Monoclinic Si4Sn3Ge from first principles

Si4Sn3Ge was modelled from SiGe (Pm; itself made from Si by substitution) by replacing 75% of the Ge by Sn in an ordered pattern.

Method
Structure relaxed by PBE in the program VASP. Relaxed separately: the machine-learned potential PET-OMAD-S.

Computing times, on virtual CPUs of a shared server
Method | k-points | One run
PBE (VASP) | 6×10×6 | 2.8 min on 4 CPUs
PET-OMAD-S | n/a | under 1 s on 1 CPU
One run is the wall time to compute the 8-atom cell from scratch, at fixed geometry with those k-points, plus any analysis of its bands, orbitals and charges, which differs between methods.

Structure
The crystal is monoclinic, Pm (No. 6), with a = 7.287 Å, b = 4.197 Å, c = 7.300 Å, β = 109.6°. Its sites are Si 1a (0.763, 0, 0.238), 1a (0.632, 0, 0.896), 1a (0.118, 0, 0.355), 1b (0.233, 1/2, 0.247); Sn 1b (0.620, 1/2, 0.357), 1b (0.751, 1/2, 0.764), 1a (0.252, 0, 0.748); Ge 1b (0.131, 1/2, 0.895).

Properties
Formation energy (eV/atom): PBE gives 0.124, PET-OMAD-S gives 0.111
Volume per atom (Å³): PBE gives 26.29, PET-OMAD-S gives 25.34
Bulk modulus (GPa): PET-OMAD-S gives 61
Shear modulus (GPa): PET-OMAD-S gives 29

It has no band gap in PBE.

Stability
At 0 K, local-orbital PBEsol in the program CP2K finds no imaginary vibration at the zone centre. In PBE it is unstable against its elements.